Relaxed structures: ScPb2TaO6

A uniaxial stress strained ScPb2TaO6 along [100]. Positive strain is tensile. Indices refer to the conventional cell of the ordered crystal (Pmm2). The atoms and the rest of the lattice relaxed, so that the only stress is the imposed one.

ScPb2TaO6 (Pmm2), -1% uniaxial strain along [100], relaxed in r2SCAN (VASP):
{"group": "Pmm2", "cell": {"a": 3.984, "b": 8.148, "c": 4.248}, "sites": [["O", "1a", 0, 0, 0.5142], ["O", "1b", 0, 0.5, 0.4957], ["O", "1c", 0.5, 0, 0.966], ["O", "1d", 0.5, 0.5, 0.994], ["O", "2h", 0.5, 0.262, 0.5088], ["Pb", "2g", 0, 0.2223, 0.8833], ["Sc", "1c", 0.5, 0, 0.4367], ["Ta", "1d", 0.5, 0.5, 0.4289]]}

ScPb2TaO6 (Pmm2), -1% uniaxial strain along [100], relaxed in PBE (VASP):
{"group": "Pmm2", "cell": {"a": 4.005, "b": 8.197, "c": 4.325}, "sites": [["O", "1a", 0, 0, 0.5144], ["O", "1b", 0, 0.5, 0.4958], ["O", "1c", 0.5, 0, 0.9702], ["O", "1d", 0.5, 0.5, 0.9995], ["O", "2h", 0.5, 0.262, 0.5094], ["Pb", "2g", 0, 0.2223, 0.8799], ["Sc", "1c", 0.5, 0, 0.4336], ["Ta", "1d", 0.5, 0.5, 0.4273]]}

ScPb2TaO6 (Pmm2), -3% uniaxial strain along [100], relaxed in r2SCAN (VASP):
{"group": "Pmm2", "cell": {"a": 3.904, "b": 8.15, "c": 4.339}, "sites": [["O", "1a", 0, 0, 0.5235], ["O", "1b", 0, 0.5, 0.5039], ["O", "1c", 0.5, 0, 0.9684], ["O", "1d", 0.5, 0.5, 0.9994], ["O", "2h", 0.5, 0.2619, 0.5077], ["Pb", "2g", 0, 0.2224, 0.8791], ["Sc", "1c", 0.5, 0, 0.4283], ["Ta", "1d", 0.5, 0.5, 0.4225]]}

ScPb2TaO6 (Pmm2), -3% uniaxial strain along [100], relaxed in PBE (VASP):
{"group": "Pmm2", "cell": {"a": 3.925, "b": 8.137, "c": 4.529}, "sites": [["O", "1a", 0, 0, 0.5268], ["O", "1b", 0, 0.5, 0.5033], ["O", "1c", 0.5, 0, 0.9802], ["O", "1d", 0.5, 0.5, 0.0129], ["O", "2h", 0.5, 0.2618, 0.5116], ["Pb", "2g", 0, 0.2228, 0.8688], ["Sc", "1c", 0.5, 0, 0.4184], ["Ta", "1d", 0.5, 0.5, 0.4172]]}

ScPb2TaO6 (Pmm2), -3% uniaxial strain along [100], other dimensions held, relaxed in r2SCAN (VASP):
{"group": "Pmm2", "cell": {"a": 3.904, "b": 8.14, "c": 4.217}, "sites": [["O", "1a", 0, 0, 0.5185], ["O", "1b", 0, 0.5, 0.5009], ["O", "1c", 0.5, 0, 0.9638], ["O", "1d", 0.5, 0.5, 0.9884], ["O", "2h", 0.5, 0.2614, 0.5038], ["Pb", "2g", 0, 0.2223, 0.889], ["Sc", "1c", 0.5, 0, 0.4352], ["Ta", "1d", 0.5, 0.5, 0.4273]]}

ScPb2TaO6 (Pmm2), -3% uniaxial strain along [100], other dimensions held, relaxed in PBE (VASP):
{"group": "Pmm2", "cell": {"a": 3.925, "b": 8.197, "c": 4.28}, "sites": [["O", "1a", 0, 0, 0.5183], ["O", "1b", 0, 0.5, 0.5011], ["O", "1c", 0.5, 0, 0.9669], ["O", "1d", 0.5, 0.5, 0.9924], ["O", "2h", 0.5, 0.2615, 0.5036], ["Pb", "2g", 0, 0.2223, 0.887], ["Sc", "1c", 0.5, 0, 0.4334], ["Ta", "1d", 0.5, 0.5, 0.4263]]}
